Trigonal Mg3Cu2Zn2P4 from first principles

The starting structure is a calculated one from the Open Quantum Materials Database.

The geometry is from r2SCAN (VASP, 500 eV cutoff) under symmetry constraints. Single-point runs followed with MVS (VASP). Values from PBEsol (VASP) and the machine-learned potential PET-MAD-S 1.6 follow a separate relaxation.

Computing times, on virtual CPUs of a shared Intel Xeon server
Method | k-points | One run
r2SCAN (VASP) | 9×9×3 | not given
r2SCAN (GPAW) | 9×9×3 | 3.8 min on 8 CPUs
PBEsol (VASP) | 9×9×3 | not given
MVS (VASP) | 9×9×3 | not given
HSE06 (VASP) | 10×10×4 | not given
PET-MAD-S 1.6 | n/a | under 1 s on 1 CPU
One run is the wall time to compute the 11-atom cell from scratch, at fixed geometry with those k-points, plus any analysis of its bands, orbitals and charges, which differs between methods. HSE06 (VASP) takes its exact exchange from every second k-point along each axis.

The formation energy's elemental references include orthorhombic P. MVS is the meta-GGA “made very simple”, a forerunner of SCAN. The density of states is a broadened average over interpolated bands, and can be 20% or more from the value at the Fermi level itself.

Band gap (eV): r2SCAN gives 0.00, PBEsol gives 0.00, MVS gives 0.10
Formation energy (eV/atom): r2SCAN gives −0.468, PBEsol gives −0.402, PET-MAD-S 1.6 gives −0.468
Volume per atom (Å³): r2SCAN gives 16.22, PBEsol gives 16.04, PET-MAD-S 1.6 gives 16.23
Bulk modulus (GPa): PET-MAD-S 1.6 gives 85
Density of states within 0.4 eV of E_F (states/eV per atom): r2SCAN gives 0.05, PBEsol gives 0.08

It has no band gap in r2SCAN.

At 0 K, PET-MAD-S 1.6 finds no imaginary vibration in a supercell of 44 atoms.

The crystal is trigonal (P-3m1). Its primitive cell in fractional coordinates:
a, b, c = 3.91, 3.91, 13.48 Å; α, β, γ = 90°, 90°, 120°
Mg 0 0 0
Mg 0 0 0.2587
Mg 0 0 0.7413
P 0.3333 0.6667 0.3766
P 0.6667 0.3333 0.6234
P 0.3333 0.6667 0.8707
P 0.6667 0.3333 0.1293
Cu 0.3333 0.6667 0.1335
Cu 0.6667 0.3333 0.8665
Zn 0.3333 0.6667 0.5648
Zn 0.6667 0.3333 0.4352